Relaxed structures: Ta2Nb3V2N7

The amount of P in Ta2Nb3V2N7 was varied, by putting it in place of one N atom (site 1 of 7) in cells of 42 and 14 atoms. In each cell the atoms and the lattice relaxed.

Ta2Nb3V2N7 (P3m1), relaxed in PBEsol (VASP):
{"group": "P3m1", "cell": {"a": 2.883, "c": 19.559}, "sites": [["N", "1c", "2/3", "1/3", 0.1428], ["N", "1c", "2/3", "1/3", 0.2899], ["N", "1c", "2/3", "1/3", 0.4373], ["N", "1c", "2/3", "1/3", 0.5693], ["N", "1c", "2/3", "1/3", 0.7168], ["N", "1c", "2/3", "1/3", 0.8483], ["N", "1c", "2/3", "1/3", 0.9955], ["Nb", "1a", 0, 0, 0.0688], ["Nb", "1a", 0, 0, 0.6431], ["Nb", "1a", 0, 0, 0.9217], ["Ta", "1a", 0, 0, 0.2162], ["Ta", "1a", 0, 0, 0.3641], ["V", "1a", 0, 0, 0.5037], ["V", "1a", 0, 0, 0.7825]]}

Ta2Nb3V2N7 (P3m1), relaxed in TM (VASP):
{"group": "P3m1", "cell": {"a": 2.895, "c": 19.712}, "sites": [["N", "1c", "2/3", "1/3", 0.1431], ["N", "1c", "2/3", "1/3", 0.2899], ["N", "1c", "2/3", "1/3", 0.4369], ["N", "1c", "2/3", "1/3", 0.5692], ["N", "1c", "2/3", "1/3", 0.7166], ["N", "1c", "2/3", "1/3", 0.8484], ["N", "1c", "2/3", "1/3", 0.9957], ["Nb", "1a", 0, 0, 0.069], ["Nb", "1a", 0, 0, 0.643], ["Nb", "1a", 0, 0, 0.9219], ["Ta", "1a", 0, 0, 0.2163], ["Ta", "1a", 0, 0, 0.3639], ["V", "1a", 0, 0, 0.5036], ["V", "1a", 0, 0, 0.7824]]}

P substituting for N (site 1 of 7) in Ta2Nb3V2N7 (P3m1), 4.76% P, relaxed in r2SCAN (VASP):
{"group": "P31m", "cell": {"a": 5.06, "c": 19.855}, "sites": [["N", "1a", 0, 0, 0.1468], ["N", "1a", 0, 0, 0.2921], ["N", "1a", 0, 0, 0.4372], ["N", "1a", 0, 0, 0.5684], ["N", "1a", 0, 0, 0.7143], ["N", "1a", 0, 0, 0.8452], ["N", "2b", "1/3", "2/3", 0.148], ["N", "2b", "1/3", "2/3", 0.2922], ["N", "2b", "1/3", "2/3", 0.4372], ["N", "2b", "1/3", "2/3", 0.5684], ["N", "2b", "1/3", "2/3", 0.7141], ["N", "2b", "1/3", "2/3", 0.8439], ["N", "2b", "1/3", "2/3", 0.996], ["Nb", "3c", 0, 0.3334, 0.6415], ["Nb", "3c", 0, 0.3496, 0.9179], ["Nb", "3c", 0, 0.3498, 0.0731], ["P", "1a", 0, 0, 0.9956], ["Ta", "3c", 0, 0.3325, 0.2192], ["Ta", "3c", 0, 0.3334, 0.3653], ["V", "3c", 0, 0.3316, 0.7796], ["V", "3c", 0, 0.3333, 0.5035]]}

P substituting for N (site 1 of 7) in Ta2Nb3V2N7 (P3m1), 4.76% P, relaxed in PBEsol (VASP):
{"group": "P31m", "cell": {"a": 5.027, "c": 19.74}, "sites": [["N", "1a", 0, 0, 0.1463], ["N", "1a", 0, 0, 0.2922], ["N", "1a", 0, 0, 0.4377], ["N", "1a", 0, 0, 0.5685], ["N", "1a", 0, 0, 0.7144], ["N", "1a", 0, 0, 0.8453], ["N", "2b", "1/3", "2/3", 0.1479], ["N", "2b", "1/3", "2/3", 0.2923], ["N", "2b", "1/3", "2/3", 0.4377], ["N", "2b", "1/3", "2/3", 0.5685], ["N", "2b", "1/3", "2/3", 0.7141], ["N", "2b", "1/3", "2/3", 0.8435], ["N", "2b", "1/3", "2/3", 0.9958], ["Nb", "3c", 0, 0.3334, 0.6415], ["Nb", "3c", 0, 0.3503, 0.9176], ["Nb", "3c", 0, 0.3504, 0.0731], ["P", "1a", 0, 0, 0.9955], ["Ta", "3c", 0, 0.3324, 0.2192], ["Ta", "3c", 0, 0.3334, 0.3655], ["V", "3c", 0, 0.3317, 0.7795], ["V", "3c", 0, 0.3333, 0.5036]]}

P substituting for N (site 1 of 7) in Ta2Nb3V2N7 (P3m1), 4.76% P, relaxed in TM (VASP):
{"group": "P31m", "cell": {"a": 5.049, "c": 19.879}, "sites": [["N", "1a", 0, 0, 0.1465], ["N", "1a", 0, 0, 0.2921], ["N", "1a", 0, 0, 0.4371], ["N", "1a", 0, 0, 0.5685], ["N", "1a", 0, 0, 0.7143], ["N", "1a", 0, 0, 0.8457], ["N", "2b", "1/3", "2/3", 0.1481], ["N", "2b", "1/3", "2/3", 0.2921], ["N", "2b", "1/3", "2/3", 0.4371], ["N", "2b", "1/3", "2/3", 0.5685], ["N", "2b", "1/3", "2/3", 0.714], ["N", "2b", "1/3", "2/3", 0.844], ["N", "2b", "1/3", "2/3", 0.9961], ["Nb", "3c", 0, 0.3334, 0.6415], ["Nb", "3c", 0, 0.3496, 0.918], ["Nb", "3c", 0, 0.3498, 0.0732], ["P", "1a", 0, 0, 0.9958], ["Ta", "3c", 0, 0.3325, 0.2192], ["Ta", "3c", 0, 0.3334, 0.3652], ["V", "3c", 0, 0.3319, 0.7796], ["V", "3c", 0, 0.3334, 0.5033]]}

P substituting for N (site 1 of 7) in Ta2Nb3V2N7 (P3m1), 14.3% P, relaxed in r2SCAN (VASP):
14
Lattice="2.9376 0 0 -1.4688 2.544 0 0 0 20.3665" pbc="T T T"
Nb 0 0 1.713
N 1.469 0.848 3.21
Ta 0 0 4.617
N 1.469 0.848 6.064
Ta 0 0 7.514
N 1.469 0.848 8.936
V 0 0 10.253
N 1.469 0.848 11.543
Nb 0 0 12.989
N 1.469 0.848 14.426
V 0 0 15.73
N 1.469 0.848 17
Nb 0 0 18.472
P 1.469 0.848 20.282

P substituting for N (site 1 of 7) in Ta2Nb3V2N7 (P3m1), 14.3% P, relaxed in PBEsol (VASP):
14
Lattice="2.9165 0 0 -1.4582 2.5257 0 0 0 20.2717" pbc="T T T"
Nb 0 0 1.715
N 1.458 0.842 3.198
Ta 0 0 4.601
N 1.458 0.842 6.041
Ta 0 0 7.485
N 1.458 0.842 8.905
V 0 0 10.208
N 1.458 0.842 11.49
Nb 0 0 12.926
N 1.458 0.842 14.355
V 0 0 15.649
N 1.458 0.842 16.91
Nb 0 0 18.371
P 1.458 0.842 20.184
